Relaxed structures: Bi2Sb2SeS2Te3

In a sheet of Bi2Sb2SeS2Te3, every Bi atom was replaced by Sc, Ga or In. Each began in the structure of Bi2Sb2SeS2Te3, and the atoms and the in-plane lattice relaxed within its symmetry.

A sheet of Sc2Sb2SeS2Te3, relaxed in PBE:
10
Lattice="7.0796 0 0 0 4.0487 0 0 0 19.9511" pbc="T T F"
Te 0.996 2.024 6.356
S 4.775 0 6.921
Sb 2.374 0 7.969
Sc 5.68 2.024 8.152
Te 0 0 9.976
Se 3.54 2.024 9.976
Sc 1.4 2.024 11.799
Sb 4.706 0 11.982
S 2.304 0 13.03
Te 6.083 2.024 13.595

A sheet of Ga2Sb2SeS2Te3, unstable to distortion according to a learned potential, relaxed in PBE:
10
Lattice="6.9948 0 0 0 3.9039 0 0 0 19.7566" pbc="T T F"
Te 1.063 1.952 6.238
S 4.802 0 6.808
Sb 2.439 0 7.955
Ga 5.8 1.952 7.972
Te 0 0 9.878
Se 3.497 1.952 9.878
Sb 4.556 0 11.801
Ga 1.195 1.952 11.784
S 2.192 0 12.948
Te 5.932 1.952 13.519

A sheet of In2Sb2SeS2Te3, relaxed in PBE:
10
Lattice="7.1378 0 0 0 4.0822 0 0 0 20.0366" pbc="T T F"
Te 1.198 2.041 6.358
S 4.764 0 6.815
In 5.88 2.041 8.042
Sb 2.483 0 8.092
Te 0 0 10.018
Se 3.569 2.041 10.018
Sb 4.654 0 11.945
In 1.257 2.041 11.994
S 2.373 0 13.222
Te 5.94 2.041 13.679

A sheet of In2Sb2SeS2Te3, held on the lattice of Bi2Sb2SeS2Te3, relaxed in PBE:
10
Lattice="7.2968 0 0 0 4.219 0 0 0 20.1925" pbc="T T F"
Te 1.211 2.11 6.543
S 4.862 0 6.985
Sb 2.538 0 8.222
In 5.99 2.11 8.153
Te 0 0 10.096
Se 3.648 2.11 10.096
Sb 4.759 0 11.97
In 1.307 2.11 12.039
S 2.435 0 13.207
Te 6.086 2.11 13.649
